Relaxed structures: AlN

In AlN, a fraction x of the Al atoms was replaced by Ga. Every composition used one cell of 8 atoms with 4 of these sites, and the atoms and the lattice relaxed.

AlN (Fm-3m), relaxed in PBE (CP2K):
{"group": "Fm-3m", "cell": {"a": 4.065}, "sites": [["Al", "4b", 0, 0, 0.5], ["N", "4a", 0, 0, 0]]}

Al3GaN4 (Pm-3m), relaxed in MS2 (GPAW):
{"group": "Pm-3m", "cell": {"a": 4.104}, "sites": [["Al", "3d", 0, 0, 0.5], ["Ga", "1b", 0.5, 0.5, 0.5], ["N", "1a", 0, 0, 0], ["N", "3c", 0, 0.5, 0.5]]}

AlGaN2 (P4/mmm), relaxed in MS2 (GPAW):
{"group": "P4/mmm", "cell": {"a": 2.937, "c": 4.157}, "sites": [["Al", "1c", 0.5, 0.5, 0], ["Ga", "1b", 0, 0, 0.5], ["N", "1a", 0, 0, 0], ["N", "1d", 0.5, 0.5, 0.5]]}

AlGa3N4 (Pm-3m), relaxed in MS2 (GPAW):
{"group": "Pm-3m", "cell": {"a": 4.199}, "sites": [["Al", "1a", 0, 0, 0], ["Ga", "3c", 0, 0.5, 0.5], ["N", "1b", 0.5, 0.5, 0.5], ["N", "3d", 0, 0, 0.5]]}

GaN (Fm-3m), relaxed in PBE (CP2K):
{"group": "Fm-3m", "cell": {"a": 4.285}, "sites": [["Ga", "4b", 0, 0, 0.5], ["N", "4a", 0, 0, 0]]}
